Relaxed structures: TiRu

In TiRu, one Ti atom in 16 was replaced by La, Gd or Er. All runs used one cell of 32 atoms, in which the atoms and the lattice relaxed.

La substituting for Ti in TiRu (Pm-3m), 1 in 16, relaxed in PBEsol:
{"group": "Fm-3m", "cell": {"a": 12.302}, "sites": [["La", "4a", 0, 0, 0], ["Ru", "32f", 0.1242, 0.1242, 0.3758], ["Ru", "32f", 0.1298, 0.1298, 0.1298], ["Ti", "4b", 0, 0, 0.5], ["Ti", "8c", 0.25, 0.25, 0.25], ["Ti", "24d", 0, 0.25, 0.25], ["Ti", "24e", 0, 0, 0.2566]]}

Gd substituting for Ti in TiRu (Pm-3m), 1 in 16, spin-polarized, relaxed in PBEsol:
{"group": "Fm-3m", "cell": {"a": 12.27}, "sites": [["Gd", "4a", 0, 0, 0], ["Ru", "32f", 0.1243, 0.1243, 0.3757], ["Ru", "32f", 0.1291, 0.1291, 0.1291], ["Ti", "4b", 0, 0, 0.5], ["Ti", "8c", 0.25, 0.25, 0.25], ["Ti", "24d", 0, 0.25, 0.25], ["Ti", "24e", 0, 0, 0.2539]]}

Er substituting for Ti in TiRu (Pm-3m), 1 in 16, spin-polarized, relaxed in PBEsol:
{"group": "Fm-3m", "cell": {"a": 12.25}, "sites": [["Er", "4a", 0, 0, 0], ["Ru", "32f", 0.1243, 0.1243, 0.3757], ["Ru", "32f", 0.1285, 0.1285, 0.1285], ["Ti", "4b", 0, 0, 0.5], ["Ti", "8c", 0.25, 0.25, 0.25], ["Ti", "24d", 0, 0.25, 0.25], ["Ti", "24e", 0, 0, 0.2523]]}
